Relaxed structures: MgHf2S4

Films of MgHf2S4 with (001) faces were cut to different thicknesses. Each has the bulk's composition, and bare surfaces. Indices refer to the conventional cell of the ordered crystal (C2/m). The in-plane lattice was held at the bulk's, and all atoms relaxed.

The (001) surface of MgHf2S4 (C2/m), 5.5 Å film, relaxed in r2SCAN:
7
Lattice="7.1757 -0.0214 0 -0.8767 3.4584 0 0 0 17.9904" pbc="T T F"
S 3.342 0.847 6.595
Hf 5.099 1.292 7.967
S 0.329 1.924 8.392
Mg 2.548 0.646 8.995
S 3.89 2.826 9.599
Hf 6.296 3.436 10.023
S 1.754 0.445 11.395

The (001) surface of MgHf2S4 (C2/m), 5.5 Å film, relaxed in PBEsol:
7
Lattice="7.1622 0 0 -0.8648 3.4118 0 0 0 17.9904" pbc="T T F"
S 3.329 0.844 6.609
Hf 5.09 1.29 7.984
S 0.327 1.898 8.368
Mg 2.545 0.645 8.995
S 3.898 2.804 9.622
Hf 0 0 10.006
S 1.761 0.446 11.381

The (001) surface of MgHf2S4 (C2/m), 16.4 Å film, relaxed in r2SCAN:
21
Lattice="7.1757 -0.0214 0 -0.8767 3.4584 0 0 0 28.9566" pbc="T T F"
S 3.356 0.851 6.338
Hf 4.92 1.247 7.974
Mg 2.175 0.551 8.473
S 0.087 1.862 8.627
S 3.596 2.752 9.427
Hf 5.921 3.341 10.341
S 1.953 0.495 11.357
S 5.552 1.407 11.982
Hf 0.637 2.002 12.825
S 2.758 2.539 14.351
Mg 5.096 1.292 14.478
S 0.258 0.065 14.606
Hf 2.378 0.603 16.132
S 4.639 1.176 16.975
S 1.062 2.11 17.599
Hf 3.394 2.701 18.616
S 5.718 3.29 19.53
S 2.928 0.742 20.33
Mg 0.84 2.053 20.483
Hf 5.271 1.336 20.983
S -0.34 1.754 22.618

The (001) surface of MgHf2S4 (C2/m), 16.4 Å film, relaxed in PBEsol:
21
Lattice="7.1622 0 0 -0.8648 3.4118 0 0 0 28.9566" pbc="T T F"
S 3.362 0.852 6.445
Hf 4.94 1.252 8.061
Mg 2.223 0.563 8.623
S 0.105 1.842 8.686
S 3.631 2.736 9.537
Hf 5.963 3.327 10.413
S 1.994 0.505 11.383
S 5.535 1.403 12.01
Hf 0.637 1.977 12.852
S 2.755 2.514 14.336
Mg 5.09 1.29 14.478
S 0.262 0.067 14.621
Hf 2.38 0.603 16.104
S 4.644 1.177 16.947
S 1.024 2.075 17.573
Hf 3.352 2.665 18.544
S 5.684 3.256 19.42
S 2.912 0.738 20.271
Mg 0.795 2.017 20.334
Hf 5.239 1.328 20.895
S -0.345 1.728 22.512
